Relaxed structures: Pb2HfTiO6

The crystal structure of Pb2HfTiO6 was changed from P4/mmm to R3m or P4mm. The composition was held, and the atoms and the lattice relaxed within each structure's symmetry.

Pb2HfTiO6 (R3m), relaxed in PBE (GPAW) (doubtful):
{"group": "R3m", "cell": {"a": 5.763, "c": 14.323}, "sites": [["Hf", "3a", 0, 0, 0.0113], ["O", "9b", 0.1668, 0.3336, 0.5781], ["O", "9b", 0.1758, 0.3516, 0.0823], ["Pb", "3a", 0, 0, 0.2833], ["Pb", "3a", 0, 0, 0.7794], ["Ti", "3a", 0, 0, 0.5127]]}
